Relaxed structures: LaMg

In LaMg, every Mg atom was replaced by Li, Be, Ag or Hg. Each began in the structure of LaMg, and the atoms and the lattice relaxed within its symmetry.

LaMg (Pm-3m), relaxed in vdW-DF-cx (SIESTA):
{"group": "Pm-3m", "cell": {"a": 3.917}, "sites": [["La", "1a", 0, 0, 0], ["Mg", "1b", 0.5, 0.5, 0.5]]}

LaLi (Pm-3m), unstable to distortion according to a learned potential, relaxed in PBEsol (GPAW):
{"group": "Pm-3m", "cell": {"a": 3.819}, "sites": [["La", "1a", 0, 0, 0], ["Li", "1b", 0.5, 0.5, 0.5]]}

LaLi (Pm-3m), unstable to distortion according to a learned potential, relaxed in LDA (VASP):
{"group": "Pm-3m", "cell": {"a": 3.74}, "sites": [["La", "1a", 0, 0, 0], ["Li", "1b", 0.5, 0.5, 0.5]]}

LaLi (Pm-3m), unstable to distortion according to a learned potential, relaxed in r2SCAN (VASP):
{"group": "Pm-3m", "cell": {"a": 3.918}, "sites": [["La", "1a", 0, 0, 0], ["Li", "1b", 0.5, 0.5, 0.5]]}

LaBe (Pm-3m), unstable to distortion according to a learned potential, relaxed in PBEsol (GPAW):
{"group": "Pm-3m", "cell": {"a": 3.553}, "sites": [["Be", "1b", 0.5, 0.5, 0.5], ["La", "1a", 0, 0, 0]]}

LaBe (Pm-3m), unstable to distortion according to a learned potential, relaxed in LDA (VASP):
{"group": "Pm-3m", "cell": {"a": 3.514}, "sites": [["Be", "1b", 0.5, 0.5, 0.5], ["La", "1a", 0, 0, 0]]}

LaBe (Pm-3m), unstable to distortion according to a learned potential, relaxed in r2SCAN (VASP):
{"group": "Pm-3m", "cell": {"a": 3.613}, "sites": [["Be", "1b", 0.5, 0.5, 0.5], ["La", "1a", 0, 0, 0]]}

LaHg (Pm-3m), relaxed in LDA (VASP):
{"group": "Pm-3m", "cell": {"a": 3.801}, "sites": [["Hg", "1b", 0.5, 0.5, 0.5], ["La", "1a", 0, 0, 0]]}

LaHg (Pm-3m), relaxed in vdW-DF-cx (SIESTA):
{"group": "Pm-3m", "cell": {"a": 3.837}, "sites": [["Hg", "1b", 0.5, 0.5, 0.5], ["La", "1a", 0, 0, 0]]}

LaLi (Pm-3m), held on the lattice of LaMg, relaxed in PBEsol (GPAW):
{"group": "Pm-3m", "cell": {"a": 3.905}, "sites": [["La", "1a", 0, 0, 0], ["Li", "1b", 0.5, 0.5, 0.5]]}

LaLi (Pm-3m), held on the lattice of LaMg, relaxed in LDA (VASP):
{"group": "Pm-3m", "cell": {"a": 3.86}, "sites": [["La", "1a", 0, 0, 0], ["Li", "1b", 0.5, 0.5, 0.5]]}

LaLi (Pm-3m), held on the lattice of LaMg, relaxed in r2SCAN (VASP):
{"group": "Pm-3m", "cell": {"a": 3.973}, "sites": [["La", "1a", 0, 0, 0], ["Li", "1b", 0.5, 0.5, 0.5]]}
